Au6STeCl2 (C2)

Au6STeCl2 was derived from Ag6STeI2 (C2; itself made from Ag3SI by substitution) by replacing I by Cl, then replacing Ag by Au.

Structure relaxed by PBE in the program VASP. Relaxed separately: the machine-learned potential PET-OMat-S.

Computing times, on virtual CPUs of a shared server
Method | k-points | One run
PBE (VASP) | 6×6×3 | 2.6 min on 2 CPUs
r2SCAN+rVV10 (VASP) | 6×6×3 | 6.7 min on 4 CPUs
PET-OMat-S | n/a | under 1 s on 1 CPU
One run is the wall time to compute the 10-atom cell from scratch, at fixed geometry with those k-points, plus any analysis of its bands, orbitals and charges, which differs between methods.

A machine-learned potential finds that this structure, once disturbed, distorts and gains at least 141 meV per atom. The density of states is a broadened average over interpolated bands, and can be 20% or more from the value at the Fermi level itself. The orbitals' densities at the program's own Fermi level add up to more than the PBE density of states. Two such values in three are over 10% too low, and some by half. The formation energy's elemental references include the S8 molecule.

Property | Method and value
Formation energy (eV/atom) | PBE gives 0.086, PET-OMat-S gives 0.027
Volume per atom (Å³) | PBE gives 23.91, PET-OMat-S gives 23.99
Density of states at E_F (states/eV per atom) | PBE gives 0.10

It has no band gap in PBE.

At 0 K, PET-OMat-S finds a vibration that is very soft or unstable. In PBE it is unstable against its elements.

The crystal is monoclinic (C2). Its primitive cell in extended XYZ format, in Å:
10
Lattice="-0.1064 -3.5506 -3.4939 -0.1064 3.5506 -3.4939 9.6375 0 0.0577" pbc="T T T"
S 4.712 3.141 -3.465
Au 4.676 1.292 -1.848
Au 2.585 -2.6 -3.317
Au 0.643 1.376 -4.694
Au 8.781 1.376 -2.236
Au 6.84 -2.6 -3.613
Au 4.749 1.292 -5.082
Te -0.106 -3.377 -3.494
Cl 2.462 0.05 -3.372
Cl 6.963 0.05 -3.558